Crystal record: WTi5 (R32)

WTi5 was built from WAl5 (R32) by replacing Al by Ti.

Method
The geometry is from r2SCAN (our DFT code, 500 eV cutoff) under symmetry constraints. Single-point runs followed with PBEsol+SOC (VASP). Values from the hybrid HSE06 (our DFT code) and PBEsol (our DFT code) follow a separate relaxation.

Computing times, on virtual CPUs of a shared AMD EPYC server
Method | k-points | One run
r2SCAN (our DFT code) | 9×9×9 | 55 s on 1 CPU
PBEsol (our DFT code) | 9×9×9 | 42 s on 1 CPU
PBEsol+SOC (VASP) | 9×9×9 | not given
r2SCAN (our DFT code, second run) | 9×9×9 | 2 min on 1 CPU
HSE06 (our DFT code) | 7×7×7 | 61 s on 4 CPUs
One run is the wall time to compute the 6-atom cell from scratch, at fixed geometry with those k-points, plus any analysis of its bands, orbitals and charges, which differs between methods.

A machine-learned potential finds that this structure, once disturbed, distorts and gains at least 60 meV per atom. HSE06 tends to make a metal's bands too wide and its moments too large, so a GGA is often nearer to measurement. The density of states is a broadened average over interpolated bands, and can be 20% or more from the value at the Fermi level itself.

Properties
Formation energy (eV/atom): r2SCAN gives 0.093, HSE06 gives 0.127, PBEsol gives 0.083
Volume per atom (Å³): r2SCAN gives 16.91, HSE06 gives 16.86, PBEsol gives 16.44
Density of states at E_F (states/eV per atom): r2SCAN gives 1.23, HSE06 gives 0.96, PBEsol gives 1.29, PBEsol+SOC gives 1.35
Highest phonon at Γ (cm⁻¹): r2SCAN gives 303, PBEsol gives 303

It has no band gap in r2SCAN, and the states at the Fermi level are mainly Ti d. It has none in HSE06 either.

Stability
At 0 K, r2SCAN finds no imaginary vibration at the zone centre, though PBEsol finds almost no stiffness against one strain. In r2SCAN it is unstable against its elements.

Structure
{"space_group": "R32 (No. 155, hexagonal axes)", "abc_angstrom": [5.035, 5.035, 13.865], "angles": [90, 90, 120], "sites": [["Ti", "6c", 0, 0, 0.3527], ["Ti", "9e", 0, 0.6116, 0.5], ["W", "3a", 0, 0, 0]]}